Relaxed structures: Ge5SiN8

One point defect at a time was put into Ge5SiN8: N vacancy (site 1 of 8); O interstitial; H interstitial. The perfect cell has 28 atoms. Its lattice was held, and the atoms relaxed.

A neutral N vacancy (site 1 of 8) in Ge5SiN8 (Pm), 28-atom cell, spin-polarized, relaxed in PBE (Quantum ESPRESSO):
27
Lattice="0 -6.1611 0 8.0597 0 0.0089 -4.0221 3.0805 6.9606" pbc="T T T"
N 2.651 -4.638 0.256
N 2.651 -1.523 0.256
Ge 2.578 -3.081 1.222
Ge 2.816 0 1.336
Ge 5.648 0 1.498
Ge 5.72 -3.081 1.563
N 6.579 -4.646 2.065
N 6.579 -1.515 2.065
N 1.056 -3.081 2.271
N 1.146 0 2.274
N 4.031 -3.081 2.37
Ge 0.24 -4.641 2.818
Ge 0.24 -1.52 2.818
Ge 3.721 0 4.128
Ge 3.76 -3.081 4.215
N 2.869 -1.551 4.744
N 0.036 -1.532 4.661
N 0.036 1.532 4.661
N 2.869 1.551 4.744
N -2.578 -3.081 4.899
N -2.619 0 4.951
Ge -1.675 -1.543 5.377
Ge -1.675 1.543 5.377
Si 1.423 -1.532 5.717
Si 1.423 1.532 5.717
N 1.513 -3.081 6.584
N 1.45 0 6.654

A neutral O interstitial in Ge5SiN8 (Pm), 28-atom cell, relaxed in PBE (Quantum ESPRESSO):
29
Lattice="0 -6.1611 0 8.0597 0 0.0089 -4.0221 3.0805 6.9606" pbc="T T T"
N 2.351 -4.537 0.136
N 2.527 -1.48 0.148
Ge 2.585 -3.024 1.136
Ge 2.613 0.08 1.119
Ge 5.767 -3.139 1.549
Ge 5.809 -0.104 1.774
N 6.666 -4.655 2.112
N 4.054 -3.077 2.249
N 6.652 -1.66 2.203
N 1.187 -3.043 2.34
N 1.169 0.041 2.285
N 4.04 0.005 2.295
Ge 0.32 -4.585 2.844
Ge 0.315 -1.506 2.784
Ge 3.755 -3.054 4.087
Ge 3.752 0.027 4.11
N 0.022 -1.259 4.566
N 2.892 1.563 4.638
N 2.864 -1.525 4.698
N -2.562 0.071 4.738
N 0.119 1.696 4.701
N -2.576 -3.03 4.784
Ge -1.694 -1.473 5.247
Ge -1.658 1.606 5.272
Si 1.383 -1.299 5.6
Si 1.531 1.515 5.726
N 1.581 0.058 6.631
O 0.737 -2.398 6.663
N 1.765 2.759 6.901

A neutral H interstitial in Ge5SiN8 (Pm), 28-atom cell, relaxed in PBE (Quantum ESPRESSO):
29
Lattice="0 -6.1611 0 8.0597 0 0.0089 -4.0221 3.0805 6.9606" pbc="T T T"
N 2.56 -4.624 0.145
N 2.56 -1.537 0.145
Ge 2.631 -3.081 1.133
Ge 2.65 0 1.158
Ge 5.796 -3.081 1.529
Ge 5.784 0 1.563
N 6.674 -4.612 2.069
N 6.674 -1.549 2.069
N 1.222 -3.081 2.336
N 4.09 -3.081 2.258
N 1.166 0 2.259
N 4.08 0 2.297
Ge 0.323 -4.621 2.796
Ge 0.323 -1.54 2.796
Ge 3.614 -3.081 4.018
Ge 3.759 0 4.12
N 0.092 -1.549 4.636
N 0.092 1.549 4.636
N 2.869 -1.526 4.694
N 2.869 1.526 4.694
N -2.563 0 4.785
N -2.751 -3.081 5.03
Ge -1.626 -1.498 5.271
Ge -1.626 1.498 5.271
Si 1.457 -1.539 5.724
Si 1.457 1.539 5.724
H -3.204 -3.081 5.971
N 1.494 -3.081 6.641
N 1.483 0 6.631
